Tetragonal Y2CoPt from first principles

Y2CoPt was built from Y2RuNi (P4/mmm) by replacing Ru by Co, then replacing Ni by Pt.

How was it computed?
r2SCAN: meta-GGA DFT (our DFT code), gave the structure
HSE06: hybrid DFT (our DFT code), relaxed for itself
PBEsol: plane-wave DFT (our DFT code), relaxed for itself
SevenNet-l3i5: machine-learned potential, relaxed for itself

Computing times, on virtual CPUs of a shared AMD EPYC server
Method | k-points | One run
r2SCAN (our DFT code) | 11×11×5 | 57 s on 1 CPU
r2SCAN (VASP) | 11×11×5 | not given
PBEsol (our DFT code) | 11×11×5 | 51 s on 1 CPU
r2SCAN+SOC (VASP) | 11×11×5 | not given
rSCAN (VASP) | 11×11×5 | not given
v2-sregTM (VASP) | 11×11×5 | not given
HSE06 (our DFT code) | 9×9×4 | 98 s on 4 CPUs
SevenNet-l3i5 | n/a | under 1 s on 1 CPU
PBEsol+DMFT (w2dynamics) | 14×14×8 | not given
One run is the wall time to compute the 4-atom cell from scratch, at fixed geometry with those k-points, plus any analysis of its bands, orbitals and charges, which differs between methods. DMFT's k-points and times are for primitive cells, which can have fewer atoms, and one run covers its bands and all the iterations of its loop.

r2SCAN tends to overstate a metal's moments. The Fermi velocity is from interpolated bands, which at times puts it 10 to 20% too low. HSE06 tends to make a metal's bands too wide and its moments too large, so a GGA is often nearer to measurement. The density of states is a broadened average over interpolated bands, and can be 20% or more from the value at the Fermi level itself. The spins were started parallel, and another order may lie lower.

Where are the atoms?
Tetragonal, P4/mmm (No. 123), with a = 3.463 Å, c = 6.799 Å
Pt 1c (1/2, 1/2, 0)
Y 2g (0, 0, 0.254)
Co 1d (1/2, 1/2, 1/2)

What does the calculation predict?
Property | r2SCAN | HSE06 | PBEsol | SevenNet-l3i5
Formation energy (eV/atom) | −0.741 | −0.883 | −0.634 | −0.667
Spin moment per atom (μB) | 0.18 | 0.16 | 0.11 | n/a
Volume per atom (Å³) | 20.38 | 20.78 | 19.31 | 20.40
Bulk modulus (GPa) | 96 | 89 | 106 | 92
Density of states at E_F (states/eV per atom) | 0.43 | 0.40 | 0.57 | n/a
Shear modulus (GPa) | 50 | 46 | 42 | 15
Debye temperature from elasticity (K) | 289 | 278 | 264 | 164
Highest phonon at Γ (cm⁻¹) | n/a | 189 | 218 | 201
Mean Fermi velocity (10⁵ m/s) | 6.2 | n/a | 5.0 | n/a

It has no band gap in r2SCAN. It has none in HSE06 either. RPA@PBEsol in the program VASP has no result, as its orbitals don't keep the cell's spin state. Dynamical mean-field theory (PBEsol+DMFT in w2dynamics; U = 7.3 eV and J = 0.88 eV on Co d) describes the paramagnet at 600 K. Such results depend on U and J. The paramagnet is a metal whose quasiparticles are damped, so its mass enhancement is rough. It has a mass enhancement of 2.3 and unscreened d moments of up to 0.7 μB.

What is known of its stability?
At 0 K, PBEsol finds no imaginary vibration at the zone centre.